Relaxed structures: Al3B2As4Sb

In Al3B2As4Sb, every As atom was replaced by N or P. Each began in the structure of Al3B2As4Sb, and the atoms and the lattice relaxed within its symmetry.

Al3B2As4Sb (R3m), relaxed in N12 (VASP):
{"group": "R3m", "cell": {"a": 3.781, "c": 47.739}, "sites": [["Al", "3a", 0, 0, 0.208], ["Al", "3a", 0, 0, 0.3906], ["Al", "3a", 0, 0, 0.8051], ["As", "3a", 0, 0, 0.0381], ["As", "3a", 0, 0, 0.2591], ["As", "3a", 0, 0, 0.6484], ["As", "3a", 0, 0, 0.8553], ["B", "3a", 0, 0, 0.6053], ["B", "3a", 0, 0, 0.9946], ["Sb", "3a", 0, 0, 0.4454]]}

Al3B2As4Sb (R3m), relaxed in HSE06 (our DFT code):
{"group": "R3m", "cell": {"a": 3.822, "c": 47.952}, "sites": [["Al", "3a", 0, 0, 0.1956], ["Al", "3a", 0, 0, 0.6091], ["Al", "3a", 0, 0, 0.7923], ["As", "3a", 0, 0, 0.1449], ["As", "3a", 0, 0, 0.3515], ["As", "3a", 0, 0, 0.7409], ["As", "3a", 0, 0, 0.9617], ["B", "3a", 0, 0, 0.0051], ["B", "3a", 0, 0, 0.3945], ["Sb", "3a", 0, 0, 0.5544]]}

Al3B2N4Sb (R3m), unstable to distortion according to a learned potential, relaxed in PBEsol (our DFT code):
{"group": "R3m", "cell": {"a": 2.897, "c": 45.382}, "sites": [["Al", "3a", 0, 0, 0.2224], ["Al", "3a", 0, 0, 0.3701], ["Al", "3a", 0, 0, 0.8318], ["B", "3a", 0, 0, 0.6085], ["B", "3a", 0, 0, 0.9871], ["N", "3a", 0, 0, 0.0207], ["N", "3a", 0, 0, 0.2641], ["N", "3a", 0, 0, 0.6423], ["N", "3a", 0, 0, 0.8734], ["Sb", "3a", 0, 0, 0.4297]]}

Al3B2N4Sb (R3m), unstable to distortion according to a learned potential, relaxed in N12 (VASP):
{"group": "R3m", "cell": {"a": 2.87, "c": 44.343}, "sites": [["Al", "3a", 0, 0, 0.2214], ["Al", "3a", 0, 0, 0.3712], ["Al", "3a", 0, 0, 0.8304], ["B", "3a", 0, 0, 0.6081], ["B", "3a", 0, 0, 0.9874], ["N", "3a", 0, 0, 0.0215], ["N", "3a", 0, 0, 0.2635], ["N", "3a", 0, 0, 0.6423], ["N", "3a", 0, 0, 0.8724], ["Sb", "3a", 0, 0, 0.4319]]}

Al3B2N4Sb (R3m), unstable to distortion according to a learned potential, relaxed in HSE06 (our DFT code):
{"group": "R3m", "cell": {"a": 2.892, "c": 46.109}, "sites": [["Al", "3a", 0, 0, 0.2236], ["Al", "3a", 0, 0, 0.3685], ["Al", "3a", 0, 0, 0.8343], ["B", "3a", 0, 0, 0.6088], ["B", "3a", 0, 0, 0.9866], ["N", "3a", 0, 0, 0.0196], ["N", "3a", 0, 0, 0.2646], ["N", "3a", 0, 0, 0.642], ["N", "3a", 0, 0, 0.8751], ["Sb", "3a", 0, 0, 0.4269]]}

Al3B2P4Sb (R3m), relaxed in PBEsol (our DFT code) (doubtful: two programs disagree under PBEsol):
{"group": "R3m", "cell": {"a": 3.575, "c": 47.85}, "sites": [["Al", "3a", 0, 0, 0.1908], ["Al", "3a", 0, 0, 0.6123], ["Al", "3a", 0, 0, 0.7889], ["B", "3a", 0, 0, 0.0069], ["B", "3a", 0, 0, 0.3936], ["P", "3a", 0, 0, 0.1427], ["P", "3a", 0, 0, 0.3527], ["P", "3a", 0, 0, 0.7393], ["P", "3a", 0, 0, 0.9656], ["Sb", "3a", 0, 0, 0.5572]]}

Al3B2P4Sb (R3m), relaxed in N12 (VASP):
{"group": "R3m", "cell": {"a": 3.518, "c": 47.709}, "sites": [["Al", "3a", 0, 0, 0.2112], ["Al", "3a", 0, 0, 0.3876], ["Al", "3a", 0, 0, 0.81], ["B", "3a", 0, 0, 0.6063], ["B", "3a", 0, 0, 0.9931], ["P", "3a", 0, 0, 0.0342], ["P", "3a", 0, 0, 0.2604], ["P", "3a", 0, 0, 0.6471], ["P", "3a", 0, 0, 0.8576], ["Sb", "3a", 0, 0, 0.4424]]}

Al3B2P4Sb (R3m), relaxed in HSE06 (our DFT code):
{"group": "R3m", "cell": {"a": 3.657, "c": 46.873}, "sites": [["Al", "3a", 0, 0, 0.1928], ["Al", "3a", 0, 0, 0.6115], ["Al", "3a", 0, 0, 0.7904], ["B", "3a", 0, 0, 0.0062], ["B", "3a", 0, 0, 0.394], ["P", "3a", 0, 0, 0.1432], ["P", "3a", 0, 0, 0.3523], ["P", "3a", 0, 0, 0.7399], ["P", "3a", 0, 0, 0.9641], ["Sb", "3a", 0, 0, 0.5555]]}

Al3B2P4Sb (R3m), held on the lattice of Al3B2As4Sb, relaxed in r2SCAN (our DFT code):
{"group": "R3m", "cell": {"a": 3.837, "c": 47.928}, "sites": [["Al", "3a", 0, 0, 0.2086], ["Al", "3a", 0, 0, 0.3881], ["Al", "3a", 0, 0, 0.8063], ["B", "3a", 0, 0, 0.6063], ["B", "3a", 0, 0, 0.9944], ["P", "3a", 0, 0, 0.0366], ["P", "3a", 0, 0, 0.2596], ["P", "3a", 0, 0, 0.6477], ["P", "3a", 0, 0, 0.8567], ["Sb", "3a", 0, 0, 0.4456]]}

Al3B2P4Sb (R3m), held on the lattice of Al3B2As4Sb, relaxed in PBEsol (our DFT code):
{"group": "R3m", "cell": {"a": 3.794, "c": 48.166}, "sites": [["Al", "3a", 0, 0, 0.1931], ["Al", "3a", 0, 0, 0.6124], ["Al", "3a", 0, 0, 0.7906], ["B", "3a", 0, 0, 0.006], ["B", "3a", 0, 0, 0.3935], ["P", "3a", 0, 0, 0.143], ["P", "3a", 0, 0, 0.3524], ["P", "3a", 0, 0, 0.7398], ["P", "3a", 0, 0, 0.9642], ["Sb", "3a", 0, 0, 0.5549]]}

Al3B2P4Sb (R3m), held on the lattice of Al3B2As4Sb, relaxed in N12 (VASP):
{"group": "R3m", "cell": {"a": 3.778, "c": 47.771}, "sites": [["Al", "3a", 0, 0, 0.1928], ["Al", "3a", 0, 0, 0.6124], ["Al", "3a", 0, 0, 0.7909], ["B", "3a", 0, 0, 0.0059], ["B", "3a", 0, 0, 0.3938], ["P", "3a", 0, 0, 0.1429], ["P", "3a", 0, 0, 0.3524], ["P", "3a", 0, 0, 0.7403], ["P", "3a", 0, 0, 0.9639], ["Sb", "3a", 0, 0, 0.5546]]}

Al3B2P4Sb (R3m), held on the lattice of Al3B2As4Sb, relaxed in HSE06 (our DFT code):
{"group": "R3m", "cell": {"a": 3.823, "c": 47.951}, "sites": [["Al", "3a", 0, 0, 0.194], ["Al", "3a", 0, 0, 0.6116], ["Al", "3a", 0, 0, 0.7914], ["B", "3a", 0, 0, 0.0055], ["B", "3a", 0, 0, 0.3936], ["P", "3a", 0, 0, 0.1434], ["P", "3a", 0, 0, 0.3523], ["P", "3a", 0, 0, 0.7403], ["P", "3a", 0, 0, 0.9634], ["Sb", "3a", 0, 0, 0.5544]]}
